Relaxed structures: MnAl5

In MnAl5, a fraction x of the Mn atoms was replaced by Re. Every composition used one cell of 12 atoms with 2 of these sites, and the atoms and the lattice relaxed.

MnAl5 (Amm2), relaxed in r2SCAN (our DFT code):
{"group": "Amm2", "cell": {"a": 4.473, "b": 8.084, "c": 4.661}, "sites": [["Al", "2b", 0.5, 0, 0.6838], ["Al", "4d", 0, 0.1667, 0.5002], ["Al", "4e", 0.5, 0.1579, 0.158], ["Mn", "2a", 0, 0, 0.9998]]}

MnAl5 (Amm2), relaxed in PBEsol (our DFT code):
{"group": "Amm2", "cell": {"a": 4.488, "b": 8.091, "c": 4.666}, "sites": [["Al", "2b", 0.5, 0, 0.6845], ["Al", "4d", 0, 0.1666, 0.5001], ["Al", "4e", 0.5, 0.1576, 0.1577], ["Mn", "2a", 0, 0, 0.9997]]}

MnAl5 (Amm2), relaxed in AM05 (VASP):
{"group": "Amm2", "cell": {"a": 4.48, "b": 8.091, "c": 4.666}, "sites": [["Al", "2b", 0.5, 0, 0.3159], ["Al", "4d", 0, 0.1666, 0.4998], ["Al", "4e", 0.5, 0.1578, 0.8421], ["Mn", "2a", 0, 0, 0.0003]]}

MnAl5 (Amm2), relaxed in TM (VASP):
{"group": "Amm2", "cell": {"a": 4.468, "b": 8.065, "c": 4.654}, "sites": [["Al", "2b", 0.5, 0, 0.3169], ["Al", "4d", 0, 0.1667, 0.5001], ["Al", "4e", 0.5, 0.1582, 0.8421], ["Mn", "2a", 0, 0, 0.9987]]}

MnAl5 (Amm2), relaxed in r2SCAN+rVV10 (our DFT code):
{"group": "Amm2", "cell": {"a": 4.465, "b": 8.076, "c": 4.657}, "sites": [["Al", "2b", 0.5, 0, 0.6838], ["Al", "4d", 0, 0.1667, 0.5002], ["Al", "4e", 0.5, 0.1579, 0.158], ["Mn", "2a", 0, 0, 0.9998]]}

MnAl5 (Amm2), relaxed in HSE06 (our DFT code):
{"group": "Amm2", "cell": {"a": 4.48, "b": 8.063, "c": 4.65}, "sites": [["Al", "2b", 0.5, 0, 0.6856], ["Al", "4d", 0, 0.1666, 0.5002], ["Al", "4e", 0.5, 0.157, 0.1571], ["Mn", "2a", 0, 0, 0.9998]]}

MnReAl10 (Imm2), relaxed in PBEsol (our DFT code):
{"group": "Imm2", "cell": {"a": 8.129, "b": 9.099, "c": 4.693}, "sites": [["Al", "4c", 0.1642, 0.5, 0.4998], ["Al", "4c", 0.1691, 0, 0.4999], ["Al", "4d", 0, 0.2531, 0.6839], ["Al", "8e", 0.1581, 0.2523, 0.1584], ["Mn", "2b", 0, 0.5, 0.9984], ["Re", "2a", 0, 0, 0.0005]]}

MnReAl10 (Imm2), relaxed in AM05 (VASP):
{"group": "Imm2", "cell": {"a": 8.129, "b": 9.079, "c": 4.692}, "sites": [["Al", "4c", 0.1644, 0.5, 0.5001], ["Al", "4c", 0.1691, 0, 0.4998], ["Al", "4d", 0, 0.253, 0.6835], ["Al", "8e", 0.1583, 0.2524, 0.1586], ["Mn", "2b", 0, 0.5, 0.9986], ["Re", "2a", 0, 0, 0.0005]]}

MnReAl10 (Imm2), relaxed in r2SCAN+rVV10 (our DFT code):
{"group": "Imm2", "cell": {"a": 8.118, "b": 9.054, "c": 4.686}, "sites": [["Al", "4c", 0.1642, 0.5, 0.5001], ["Al", "4c", 0.1693, 0, 0.4997], ["Al", "4d", 0, 0.2531, 0.6831], ["Al", "8e", 0.1585, 0.2524, 0.1588], ["Mn", "2b", 0, 0.5, 0.9985], ["Re", "2a", 0, 0, 0.0004]]}

MnReAl10 (Imm2), relaxed in HSE06 (our DFT code):
{"group": "Imm2", "cell": {"a": 8.11, "b": 9.092, "c": 4.687}, "sites": [["Al", "4c", 0.1639, 0.5, 0.4999], ["Al", "4c", 0.1697, 0, 0.4995], ["Al", "4d", 0, 0.2535, 0.6853], ["Al", "8e", 0.1576, 0.2525, 0.1579], ["Mn", "2b", 0, 0.5, 0.9985], ["Re", "2a", 0, 0, 0.0003]]}

ReAl5 (Amm2), relaxed in r2SCAN (our DFT code):
{"group": "Amm2", "cell": {"a": 4.597, "b": 8.167, "c": 4.716}, "sites": [["Al", "2b", 0.5, 0, 0.3176], ["Al", "4d", 0, 0.1665, 0.5001], ["Al", "4e", 0.5, 0.1588, 0.8409], ["Re", "2a", 0, 0, 0.0003]]}

ReAl5 (Amm2), relaxed in PBEsol (our DFT code):
{"group": "Amm2", "cell": {"a": 4.605, "b": 8.171, "c": 4.719}, "sites": [["Al", "2b", 0.5, 0, 0.683], ["Al", "4d", 0, 0.1665, 0.4999], ["Al", "4e", 0.5, 0.1585, 0.1587], ["Re", "2a", 0, 0, 0.9998]]}

ReAl5 (Amm2), relaxed in AM05 (VASP):
{"group": "Amm2", "cell": {"a": 4.595, "b": 8.168, "c": 4.717}, "sites": [["Al", "2b", 0.5, 0, 0.6826], ["Al", "4d", 0, 0.1665, 0.4999], ["Al", "4e", 0.5, 0.1587, 0.1589], ["Re", "2a", 0, 0, 0.9998]]}

ReAl5 (Amm2), relaxed in r2SCAN+rVV10 (our DFT code):
{"group": "Amm2", "cell": {"a": 4.589, "b": 8.158, "c": 4.71}, "sites": [["Al", "2b", 0.5, 0, 0.6822], ["Al", "4d", 0, 0.1665, 0.4999], ["Al", "4e", 0.5, 0.1589, 0.1591], ["Re", "2a", 0, 0, 0.9998]]}

ReAl5 (Amm2), relaxed in HSE06 (our DFT code):
{"group": "Amm2", "cell": {"a": 4.608, "b": 8.167, "c": 4.715}, "sites": [["Al", "2b", 0.5, 0, 0.6843], ["Al", "4d", 0, 0.1666, 0.5], ["Al", "4e", 0.5, 0.1578, 0.158], ["Re", "2a", 0, 0, 0.9998]]}
